Relaxed structures: Ba2TiTaO6

One point defect at a time was put into Ba2TiTaO6: Ti vacancy; Ta-on-Ti antisite; Ba vacancy. The perfect cell has 40 atoms. Its lattice was held, and the atoms relaxed.

Ba2TiTaO6 (Fm-3m), relaxed in r2SCAN+SOC:
{"group": "Fm-3m", "cell": {"a": 8.099}, "sites": [["Ba", "8c", 0.25, 0.25, 0.25], ["O", "24e", 0, 0, 0.2509], ["Ta", "4b", 0, 0, 0.5], ["Ti", "4a", 0, 0, 0]]}

A neutral Ti vacancy in Ba2TiTaO6 (Fm-3m), 40-atom cell, relaxed in r2SCAN:
{"group": "Pm-3m", "cell": {"a": 8.099}, "sites": [["Ba", "8g", 0.2374, 0.2374, 0.2374], ["O", "6e", 0, 0, 0.2668], ["O", "6f", 0.2505, 0.5, 0.5], ["O", "12h", 0, 0.2543, 0.5], ["Ta", "1b", 0.5, 0.5, 0.5], ["Ta", "3d", 0, 0, 0.5], ["Ti", "3c", 0, 0.5, 0.5]]}

A neutral Ti vacancy in Ba2TiTaO6 (Fm-3m), 40-atom cell, relaxed in PBEsol:
{"group": "Pm-3m", "cell": {"a": 8.05}, "sites": [["Ba", "8g", 0.2369, 0.2369, 0.2369], ["O", "6e", 0, 0, 0.2646], ["O", "6f", 0.2497, 0.5, 0.5], ["O", "12h", 0, 0.2542, 0.5], ["Ta", "1b", 0.5, 0.5, 0.5], ["Ta", "3d", 0, 0, 0.5], ["Ti", "3c", 0, 0.5, 0.5]]}

A neutral Ti vacancy in Ba2TiTaO6 (Fm-3m), 40-atom cell, relaxed in r2SCAN+SOC:
{"group": "Pm-3m", "cell": {"a": 8.099}, "sites": [["Ba", "8g", 0.2374, 0.2374, 0.2374], ["O", "6e", 0, 0, 0.267], ["O", "6f", 0.2505, 0.5, 0.5], ["O", "12h", 0, 0.2543, 0.5], ["Ta", "1b", 0.5, 0.5, 0.5], ["Ta", "3d", 0, 0, 0.5], ["Ti", "3c", 0, 0.5, 0.5]]}

A neutral Ta-on-Ti antisite in Ba2TiTaO6 (Fm-3m), 40-atom cell, relaxed in r2SCAN:
{"group": "Pm-3m", "cell": {"a": 8.099}, "sites": [["Ba", "8g", 0.253, 0.253, 0.253], ["O", "6e", 0, 0, 0.2491], ["O", "6f", 0.251, 0.5, 0.5], ["O", "12h", 0, 0.2487, 0.5], ["Ta", "1a", 0, 0, 0], ["Ta", "1b", 0.5, 0.5, 0.5], ["Ta", "3d", 0, 0, 0.5], ["Ti", "3c", 0, 0.5, 0.5]]}

A neutral Ta-on-Ti antisite in Ba2TiTaO6 (Fm-3m), 40-atom cell, relaxed in PBEsol:
{"group": "Pm-3m", "cell": {"a": 8.05}, "sites": [["Ba", "8g", 0.253, 0.253, 0.253], ["O", "6e", 0, 0, 0.2493], ["O", "6f", 0.2501, 0.5, 0.5], ["O", "12h", 0, 0.2497, 0.5], ["Ta", "1a", 0, 0, 0], ["Ta", "1b", 0.5, 0.5, 0.5], ["Ta", "3d", 0, 0, 0.5], ["Ti", "3c", 0, 0.5, 0.5]]}

A neutral Ta-on-Ti antisite in Ba2TiTaO6 (Fm-3m), 40-atom cell, relaxed in r2SCAN+SOC:
{"group": "Pm-3m", "cell": {"a": 8.099}, "sites": [["Ba", "8g", 0.253, 0.253, 0.253], ["O", "6e", 0, 0, 0.2491], ["O", "6f", 0.251, 0.5, 0.5], ["O", "12h", 0, 0.2487, 0.5], ["Ta", "1a", 0, 0, 0], ["Ta", "1b", 0.5, 0.5, 0.5], ["Ta", "3d", 0, 0, 0.5], ["Ti", "3c", 0, 0.5, 0.5]]}

A neutral Ba vacancy in Ba2TiTaO6 (Fm-3m), 40-atom cell, relaxed in r2SCAN:
{"group": "P-43m", "cell": {"a": 8.099}, "sites": [["Ba", "1b", 0.5, 0.5, 0.5], ["Ba", "3c", 0, 0.5, 0.5], ["Ba", "3d", 0, 0, 0.5], ["O", "12i", 0.0002, 0.2538, 0.7462], ["O", "12i", 0.2495, 0.2495, 0.5012], ["Ta", "4e", 0.2451, 0.2451, 0.7549], ["Ti", "4e", 0.2475, 0.2475, 0.2475]]}

A neutral Ba vacancy in Ba2TiTaO6 (Fm-3m), 40-atom cell, relaxed in PBEsol:
{"group": "P-43m", "cell": {"a": 8.05}, "sites": [["Ba", "1b", 0.5, 0.5, 0.5], ["Ba", "3c", 0, 0.5, 0.5], ["Ba", "3d", 0, 0, 0.5], ["O", "12i", 0.0006, 0.2541, 0.2541], ["O", "12i", 0.2498, 0.2498, 0.5005], ["Ta", "4e", 0.2455, 0.2455, 0.7545], ["Ti", "4e", 0.2479, 0.2479, 0.2479]]}

A neutral Ba vacancy in Ba2TiTaO6 (Fm-3m), 40-atom cell, relaxed in r2SCAN+SOC:
{"group": "P-43m", "cell": {"a": 8.099}, "sites": [["Ba", "1b", 0.5, 0.5, 0.5], ["Ba", "3c", 0, 0.5, 0.5], ["Ba", "3d", 0, 0, 0.5], ["O", "12i", 0.0002, 0.2538, 0.7462], ["O", "12i", 0.2494, 0.2494, 0.5012], ["Ta", "4e", 0.2451, 0.2451, 0.7549], ["Ti", "4e", 0.2475, 0.2475, 0.2475]]}
